Crystal record: Zr3Ir2Si4 (C2/m)

This crystal was modelled from Zr3Pd2Si4 (C2/m) by replacing Pd by Ir.

Method
VASP relaxed the cell in r2SCAN, with PBE PAW potentials (Si, Zr_sv, Ir), a 450 eV cutoff, Gaussian smearing of 0.1 eV. A copy was also relaxed with the machine-learned potential PET-OMat-S and r2SCAN-L (VASP).

Computing times, on virtual CPUs of a shared Intel Xeon server
Method | k-points | One run
r2SCAN (VASP) | 8×8×4 | 4.9 min on 2 CPUs
r2SCAN-L (VASP) | 8×8×4 | 3.5 min on 4 CPUs
PET-OMat-S | n/a | under 1 s on 1 CPU
One run is the wall time to compute the 9-atom cell from scratch, at fixed geometry with those k-points, plus any analysis of its bands, orbitals and charges, which differs between methods.

r2SCAN-L is an orbital-free form of r2SCAN, which takes the density's Laplacian in place of the kinetic energy density. The density of states is a broadened average over interpolated bands, and can be 20% or more from the value at the Fermi level itself.

Structure
The crystal is monoclinic (C2/m). Its primitive cell in POSCAR format:
Zr3Ir2Si4
1.0
5.1629 -1.9863 0.0664
5.1629 1.9863 0.0664
-2.704 0 7.1964
Si Zr Ir
4 3 2
Direct
0.0799 0.0799 0.4068
0.9201 0.9201 0.5932
0.2815 0.2815 0.9308
0.7185 0.7185 0.0692
0 0 0
0.3803 0.3803 0.3
0.6197 0.6197 0.7
0.314 0.314 0.6426
0.686 0.686 0.3574

Properties
Method | Formation energy (eV/atom) | Volume per atom (Å³) | Bulk modulus (GPa) | Density of states at E_F (states/eV per atom)
r2SCAN | −0.968 | 16.48 | n/a | 0.40
PET-OMat-S | −0.922 | 16.63 | 166 | n/a
r2SCAN-L | −0.847 | 16.55 | n/a | 0.44

It has no band gap in r2SCAN, and the states at the Fermi level are mainly Zr d and Ir d.

Stability
At 0 K, PET-OMat-S finds no imaginary vibration in a supercell of 72 atoms.